Relaxed structures: Y2Sc2InN5

One point defect at a time was put into Y2Sc2InN5: N vacancy (next to 6 Sc); Sc vacancy. The perfect cell has 30 atoms. Its lattice was held, and the atoms relaxed.

Y2Sc2InN5 (R-3m), relaxed in r2SCAN (VASP):
{"group": "R-3m", "cell": {"a": 3.338, "c": 40.299}, "sites": [["In", "3a", 0, 0, 0], ["N", "3b", 0, 0, 0.5], ["N", "6c", 0, 0, 0.1031], ["N", "6c", 0, 0, 0.3], ["Sc", "6c", 0, 0, 0.1983], ["Y", "6c", 0, 0, 0.4008]]}

Y2Sc2InN5 (R-3m), relaxed in PBEsol (VASP):
{"group": "R-3m", "cell": {"a": 3.317, "c": 39.951}, "sites": [["In", "3a", 0, 0, 0], ["N", "3b", 0, 0, 0.5], ["N", "6c", 0, 0, 0.1032], ["N", "6c", 0, 0, 0.2998], ["Sc", "6c", 0, 0, 0.1983], ["Y", "6c", 0, 0, 0.4009]]}

A neutral N vacancy (next to 6 Sc) in Y2Sc2InN5 (R-3m), 30-atom cell, relaxed in r2SCAN (VASP):
{"group": "C2/m", "cell": {"a": 5.782, "b": 10.014, "c": 13.57, "beta": 98.16}, "sites": [["In", "2a", 0, 0, 0], ["In", "4g", 0, 0.3342, 0], ["N", "4h", 0, 0.1667, 0.5], ["N", "4i", 0.1029, 0, 0.3103], ["N", "4i", 0.1992, 0.5, 0.0997], ["N", "8j", 0.1038, 0.333, 0.3103], ["N", "8j", 0.2003, 0.1663, 0.0995], ["Sc", "4i", 0.1798, 0, 0.5983], ["Sc", "8j", 0.2092, 0.3235, 0.5982], ["Y", "4i", 0.0983, 0.5, 0.7947], ["Y", "8j", 0.0998, 0.1667, 0.7998]]}

A neutral N vacancy (next to 6 Sc) in Y2Sc2InN5 (R-3m), 30-atom cell, relaxed in PBEsol (VASP):
{"group": "C2/m", "cell": {"a": 5.744, "b": 9.95, "c": 13.454, "beta": 98.18}, "sites": [["In", "2a", 0, 0, 0], ["In", "4g", 0, 0.3341, 0], ["N", "4h", 0, 0.1667, 0.5], ["N", "4i", 0.1029, 0, 0.3109], ["N", "4i", 0.1993, 0.5, 0.1004], ["N", "8j", 0.104, 0.333, 0.3109], ["N", "8j", 0.2005, 0.1662, 0.1002], ["Sc", "4i", 0.1791, 0, 0.5982], ["Sc", "8j", 0.2095, 0.3232, 0.5982], ["Y", "4i", 0.0982, 0.5, 0.7945], ["Y", "8j", 0.0998, 0.1667, 0.7996]]}

A neutral Sc vacancy in Y2Sc2InN5 (R-3m), 30-atom cell, spin-polarized, relaxed in r2SCAN (VASP):
29
Lattice="5.0071 -2.8909 0 5.0071 2.8909 0 -1.669 0.9636 13.4329" pbc="T T T"
In 5.008 -2.872 0.001
In 3.322 -0.01 0.001
In 6.692 -0.009 -0.001
N 3.339 -1.927 1.333
N 1.669 0.963 1.333
N 5.007 0.964 1.354
Y 5.007 -0.93 2.778
Y 3.367 1.911 2.777
Y 6.647 1.91 2.778
N 3.201 -0.08 4.09
N 6.814 -0.08 4.09
N 0 0.158 4.09
Sc 1.67 0.964 5.464
Sc 8.345 0.963 5.464
N 5.007 -1.13 6.8
N 1.813 -0.88 6.8
N 3.193 2.011 6.799
Sc 3.388 0.03 7.918
Sc 6.628 0.028 7.919
Sc 5.006 2.833 7.918
N 5.007 0.964 9.249
N 3.338 -1.927 9.316
N 1.668 0.963 9.316
Y 1.679 -0.958 10.674
Y 5.007 -0.975 10.674
Y 3.328 1.933 10.682
N 3.34 0.006 12.096
N 6.677 -0.001 12.096
N 5.003 2.886 12.096

A neutral Sc vacancy in Y2Sc2InN5 (R-3m), 30-atom cell, spin-polarized, relaxed in PBEsol (VASP):
29
Lattice="4.9748 -2.8722 0 4.9748 2.8722 0 -1.6583 0.9574 13.317" pbc="T T T"
In 4.975 -2.854 0.005
In 3.301 -0.009 0.005
In 6.648 -0.009 0.004
N 3.317 -1.915 1.326
N 1.659 0.956 1.326
N 4.975 0.957 1.337
Y 4.975 -0.919 2.77
Y 3.349 1.896 2.769
Y 6.6 1.895 2.77
N 3.173 -0.082 4.063
N 6.776 -0.082 4.063
N 0 0.165 4.063
Sc 3.316 -1.915 5.406
Sc 1.658 0.958 5.406
N 4.975 -1.124 6.748
N 1.803 -0.874 6.748
N 3.172 1.998 6.747
Sc 3.366 0.029 7.845
Sc 6.584 0.028 7.846
Sc 4.974 2.815 7.845
N 1.659 0.958 9.23
N 4.975 0.957 9.161
N 8.291 0.957 9.23
Y 1.669 -0.952 10.579
Y 4.975 -0.97 10.579
Y 3.306 1.921 10.586
N 3.319 0.005 11.976
N 6.633 0 11.976
N 4.972 2.867 11.976
